Relaxed structures: MoSi2

In MoSi2, one Si atom in 18 was replaced by Ti, Rh or Re. All runs used one cell of 27 atoms, in which the atoms and the lattice relaxed.

Ti substituting for Si in MoSi2 (P6222), 1 in 18, relaxed in r2SCAN:
27
Lattice="-6.911 3.9896 -0.0049 -6.911 -3.9896 -0.0049 4.612 0 6.6105" pbc="T T T"
Ti -6.911 -2.625 -0.005
Si -4.608 -1.311 0.019
Mo -6.911 0.023 -0.005
Mo -2.332 -0.015 0.009
Si -9.216 1.301 -0.006
Si -4.606 1.301 -0.004
Si -6.911 2.665 -0.005
Si -8.072 -0.702 2.18
Si -3.492 -0.632 2.193
Si -10.324 0.634 2.199
Si -1.158 0.629 2.236
Si -5.731 0.676 2.214
Mo -8.05 1.976 2.197
Mo -3.469 2.013 2.2
Si -5.803 3.354 2.171
Mo -5.754 -1.971 2.263
Mo -3.456 -1.971 4.338
Si -1.138 -0.702 4.421
Si -5.718 -0.632 4.408
Si -8.052 0.629 4.365
Si 1.114 0.634 4.402
Si -3.479 0.676 4.387
Mo -5.741 2.013 4.401
Mo -1.16 1.976 4.404
Si -3.407 3.354 4.43
Si -4.602 -1.311 6.582
Mo -6.878 -0.015 6.591

Ti substituting for Si in MoSi2 (P6222), 1 in 18, relaxed in PBEsol:
27
Lattice="-6.8945 3.9802 -0.0053 -6.8945 -3.9802 -0.0053 4.6013 0 6.5947" pbc="T T T"
Ti -6.894 -2.617 -0.005
Si -4.601 -1.315 0.016
Mo -6.894 0.023 -0.005
Mo -2.325 -0.014 0.009
Si -9.193 1.299 -0.007
Si -4.596 1.299 -0.003
Si -6.894 2.664 -0.005
Si -8.052 -0.697 2.177
Si -3.482 -0.633 2.186
Si -10.304 0.635 2.191
Si -1.153 0.631 2.222
Si -5.721 0.673 2.207
Mo -8.032 1.97 2.192
Mo -3.462 2.008 2.195
Si -5.786 3.345 2.168
Mo -5.742 -1.968 2.257
Mo -3.446 -1.968 4.327
Si -1.136 -0.697 4.407
Si -5.706 -0.633 4.398
Si -8.034 0.631 4.362
Si 1.116 0.635 4.393
Si -3.467 0.673 4.377
Mo -5.726 2.008 4.39
Mo -1.156 1.97 4.392
Si -3.401 3.345 4.416
Si -4.587 -1.315 6.568
Mo -6.863 -0.014 6.575

Ti substituting for Si in MoSi2 (P6222), 1 in 18, relaxed in HISS:
27
Lattice="-6.8579 3.9616 -0.0024 -6.8579 -3.9616 -0.0024 4.5742 0 6.5533" pbc="T T T"
Ti -6.858 -2.606 -0.002
Si -4.575 -1.296 0.018
Mo -6.858 0.018 -0.002
Mo -2.308 -0.012 0.013
Si -9.146 1.286 -0.001
Si -6.858 2.647 -0.002
Mo -5.712 -1.957 2.24
Si -8.015 -0.697 2.168
Si -3.468 -0.629 2.176
Si -10.242 0.634 2.183
Si -1.148 0.625 2.22
Si -5.684 0.675 2.201
Mo -7.982 1.962 2.179
Mo -3.446 1.999 2.176
Si -5.756 3.323 2.157
Mo -3.43 -1.957 4.308
Si -7.993 0.625 4.329
Si -3.457 0.675 4.347
Si -1.126 -0.697 4.38
Si -5.674 -0.629 4.372
Si 1.101 0.634 4.366
Mo -5.696 1.999 4.373
Mo -1.159 1.962 4.369
Si -3.386 3.323 4.391
Si -4.567 -1.296 6.53
Mo -6.834 -0.012 6.536
Si 0.005 1.286 6.55

Rh substituting for Si in MoSi2 (P6222), 1 in 18, relaxed in r2SCAN:
27
Lattice="-6.9756 4.0169 -0.0314 -6.9756 -4.0169 -0.0314 4.6808 0 6.5149" pbc="T T T"
Rh -6.976 -2.734 -0.031
Si -9.144 -1.392 -0.016
Mo -11.527 -0.062 -0.015
Mo -6.976 0.096 -0.031
Si -4.649 1.308 -0.015
Si -6.976 2.847 -0.031
Si -8.123 -0.643 2.145
Si -3.533 -0.633 2.103
Si -10.381 0.626 2.121
Si -1.109 0.66 2.072
Mo -8.117 2 2.139
Si -5.84 3.374 2.116
Mo -5.764 -1.988 2.243
Si -5.777 0.658 2.152
Mo -3.468 2.012 2.152
Mo -3.507 -1.988 4.21
Si -5.738 -0.633 4.349
Si -1.148 -0.643 4.307
Si 1.111 0.626 4.331
Si -3.494 0.658 4.3
Mo -5.802 2.012 4.3
Mo -1.153 2 4.313
Si -3.43 3.374 4.336
Si -8.161 0.66 4.38
Si -0.127 -1.392 6.468
Mo 2.256 -0.062 6.467
Si -4.622 1.308 6.468

Rh substituting for Si in MoSi2 (P6222), 1 in 18, relaxed in PBEsol:
27
Lattice="-6.954 4.0073 -0.0312 -6.954 -4.0073 -0.0312 4.6662 0 6.5057" pbc="T T T"
Rh -6.954 -2.721 -0.031
Si -9.115 -1.391 -0.017
Mo -11.495 -0.061 -0.015
Mo -6.954 0.096 -0.031
Si -4.635 1.307 -0.016
Si -6.954 2.835 -0.031
Si -8.096 -0.641 2.143
Si -3.518 -0.635 2.1
Si -10.355 0.628 2.116
Si -1.105 0.661 2.069
Mo -8.092 1.994 2.137
Mo -3.459 2.008 2.147
Si -5.817 3.363 2.118
Mo -5.748 -1.984 2.238
Si -5.762 0.657 2.151
Mo -3.494 -1.984 4.205
Si -5.724 -0.635 4.343
Si -1.146 -0.641 4.3
Si 1.113 0.628 4.327
Si -3.48 0.657 4.293
Mo -5.783 2.008 4.296
Mo -1.15 1.994 4.307
Si -3.425 3.363 4.326
Si -8.137 0.661 4.374
Si -0.127 -1.391 6.46
Mo 2.253 -0.061 6.459
Si -4.607 1.307 6.459

Rh substituting for Si in MoSi2 (P6222), 1 in 18, relaxed in HSE06:
27
Lattice="-6.9545 4.0034 -0.0331 -6.9545 -4.0034 -0.0331 4.6684 0 6.4924" pbc="T T T"
Rh -6.955 -2.722 -0.033
Si -9.109 -1.397 -0.014
Mo -11.491 -0.063 -0.008
Mo -6.955 0.092 -0.033
Si -4.635 1.309 -0.017
Si -6.955 2.842 -0.033
Si -8.1 -0.63 2.136
Si -3.516 -0.631 2.092
Si -10.349 0.623 2.112
Si -5.756 0.657 2.143
Si -1.111 0.658 2.057
Mo -8.097 2 2.133
Mo -3.456 2.001 2.147
Si -5.817 3.355 2.11
Mo -5.741 -1.983 2.234
Mo -3.5 -1.983 4.192
Si -5.724 -0.631 4.334
Si -1.14 -0.63 4.29
Si 1.109 0.623 4.314
Si -3.485 0.657 4.283
Mo -5.785 2.001 4.28
Mo -1.144 2 4.293
Si -3.424 3.355 4.317
Si -8.13 0.658 4.369
Si -0.131 -1.397 6.44
Mo 2.25 -0.063 6.434
Si -4.606 1.309 6.443

Re substituting for Si in MoSi2 (P6222), 1 in 18, relaxed in r2SCAN:
27
Lattice="-6.9423 4.0121 -0.0297 -6.9423 -4.0121 -0.0297 4.6565 0 6.5727" pbc="T T T"
Re -6.942 -2.654 -0.03
Si -9.208 -1.342 -0.031
Mo -11.525 -0.046 -0.006
Mo -6.942 0.055 -0.03
Si -4.623 1.299 -0.012
Si -6.942 2.798 -0.03
Si -3.497 -0.63 2.138
Si -1.126 0.643 2.136
Si -5.824 3.357 2.143
Mo -5.748 -1.976 2.227
Si -8.096 -0.678 2.158
Si -10.355 0.628 2.157
Si -5.75 0.668 2.171
Mo -8.097 1.989 2.154
Mo -3.453 2.005 2.177
Mo -3.48 -1.976 4.286
Si -3.478 0.668 4.342
Mo -5.775 2.005 4.336
Si -1.133 -0.678 4.355
Si -5.731 -0.63 4.375
Si -8.102 0.643 4.378
Si 1.127 0.628 4.357
Mo -1.132 1.989 4.359
Si -3.404 3.357 4.37
Si -0.02 -1.342 6.544
Mo 2.296 -0.046 6.519
Si -4.605 1.299 6.526

Re substituting for Si in MoSi2 (P6222), 1 in 18, relaxed in PBEsol:
27
Lattice="-6.9203 4.0043 -0.029 -6.9203 -4.0043 -0.029 4.6412 0 6.5626" pbc="T T T"
Re -6.92 -2.653 -0.029
Si -9.17 -1.341 -0.031
Mo -11.493 -0.044 -0.009
Mo -6.92 0.062 -0.029
Si -4.609 1.301 -0.014
Si -6.92 2.782 -0.029
Si -3.485 -0.631 2.135
Si -1.121 0.642 2.135
Si -5.8 3.347 2.145
Mo -5.732 -1.975 2.226
Si -8.068 -0.673 2.154
Si -10.329 0.63 2.151
Si -5.735 0.667 2.169
Mo -8.071 1.985 2.156
Mo -3.445 2.003 2.172
Mo -3.468 -1.975 4.278
Si -3.464 0.667 4.336
Mo -5.754 2.003 4.333
Mo -1.129 1.985 4.348
Si -1.132 -0.673 4.35
Si -5.714 -0.631 4.37
Si -8.078 0.642 4.37
Si 1.13 0.63 4.354
Si -3.4 3.347 4.359
Si -0.029 -1.341 6.535
Mo 2.293 -0.044 6.513
Si -4.591 1.301 6.518

Re substituting for Si in MoSi2 (P6222), 1 in 18, relaxed in HSE06:
27
Lattice="-6.9416 3.9979 -0.0255 -6.9416 -3.9979 -0.0255 4.6522 0 6.5339" pbc="T T T"
Re -6.942 -2.606 -0.025
Si -9.221 -1.362 -0.004
Mo -11.496 -0.051 0.012
Mo -6.942 0.045 -0.025
Si -4.624 1.294 -0.005
Si -6.942 2.844 -0.025
Si -3.499 -0.636 2.127
Si -1.146 0.649 2.114
Mo -8.101 1.992 2.136
Si -5.813 3.333 2.123
Mo -5.758 -1.976 2.204
Si -8.098 -0.665 2.162
Si -10.349 0.623 2.158
Si -5.75 0.662 2.157
Mo -3.446 1.991 2.182
Mo -3.473 -1.976 4.279
Si -1.133 -0.665 4.321
Si 1.118 0.623 4.325
Si -3.481 0.662 4.326
Mo -5.785 1.991 4.301
Mo -1.13 1.992 4.347
Si -5.732 -0.636 4.356
Si -8.085 0.649 4.369
Si -3.418 3.333 4.36
Si -0.01 -1.362 6.487
Mo 2.265 -0.051 6.471
Si -4.607 1.294 6.488
